Ca3Zn3B2N6 (I4mm)

Ca3Zn3B2N6 was modelled from Ca3BN3 (P4/mmm) by replacing 50% of the Ca by Zn in an ordered pattern.

We optimised the atoms and lattice with plane-wave PBE in VASP, keeping the symmetry. For comparison we relaxed it with the machine-learned potential MACE-MPA-0.

Computing times, on virtual CPUs of a shared server
Method | k-points | One run
PBE (VASP) | 6×6×6 | 3.1 min on 2 CPUs
MACE-MPA-0 | n/a | under 1 s on 1 CPU
One run is the wall time to compute the 14-atom cell from scratch, at fixed geometry with those k-points, plus any analysis of its bands, orbitals and charges, which differs between methods.

A machine-learned potential finds that this structure, once disturbed, distorts and gains at least 92 meV per atom. The density of states is a broadened average over interpolated bands, and can be 20% or more from the value at the Fermi level itself.

data_Ca3Zn3B2N6
_symmetry_space_group_name_H-M 'I4mm'
_symmetry_Int_Tables_number 107
_cell_length_a 4.842
_cell_length_b 4.842
_cell_length_c 15.582
_cell_angle_alpha 90
_cell_angle_beta 90
_cell_angle_gamma 90
loop_
_atom_site_label
_atom_site_fract_x
_atom_site_fract_y
_atom_site_fract_z
B1 0 0.5 0.2501
N1 0 0.5 0.3373
N2 0 0.5 0.1634
N3 0 0 0.9993
N4 0 0 0.4966
Ca1 0 0.5 0.4952
Zn1 0 0 0.372
Zn2 0 0 0.8736
Zn3 0 0 0.1248
Ca2 0 0 0.6419

Formation energy (eV/atom): PBE gives −0.507, MACE-MPA-0 gives −0.546
Volume per atom (Å³): PBE gives 13.05, MACE-MPA-0 gives 13.13
Density of states within 0.4 eV of E_F (states/eV per atom): PBE gives 0.10

It has no band gap in PBE, and the states at the Fermi level are mainly N p.

At 0 K, MACE-MPA-0 finds it unstable, with imaginary vibration at the zone centre (down to 238i cm⁻¹).